Tetragonal SrCuOF from first principles

SrCuOF was modelled from BaCuOF (P4/nmm; itself made from BaCuSF by substitution) by replacing Ba by Sr.

We optimised the atoms and lattice with plane-wave PBE in GPAW, keeping the symmetry. We then ran rSCAN (Quantum ESPRESSO) on the result. For comparison we relaxed it with the machine-learned potential SevenNet-0.

Computing times, on virtual CPUs of a shared server
Method | k-points | One run
PBE (GPAW) | 7×7×3 | 2.5 min on 2 CPUs
rSCAN (Quantum ESPRESSO) | 7×7×3 | not given
SevenNet-0 | n/a | under 1 s on 1 CPU
One run is the wall time to compute the 8-atom cell from scratch, at fixed geometry with those k-points, plus any analysis of its bands, orbitals and charges, which differs between methods.

A machine-learned potential finds that this structure, once disturbed, distorts and gains at least 239 meV per atom.

Tetragonal, P4/nmm (No. 129, origin choice 1), with a = 3.665 Å, c = 8.335 Å
O 2c (0, 1/2, 0.341)
F 2a (0, 0, 0)
Cu 2b (0, 0, 1/2)
Sr 2c (1/2, 0, 0.190)

Sr has 4 F at 2.42 Å.

Property | PBE | SevenNet-0 | rSCAN
Band gap (eV) | 0.00 | n/a | 0.29
Formation energy (eV/atom) | −1.989 | −2.040 | n/a
Volume per atom (Å³) | 14.00 | 14.14 | n/a

It has no band gap in PBE.

At 0 K, SevenNet-0 finds it unstable, with imaginary vibration at the zone centre (down to 183i cm⁻¹).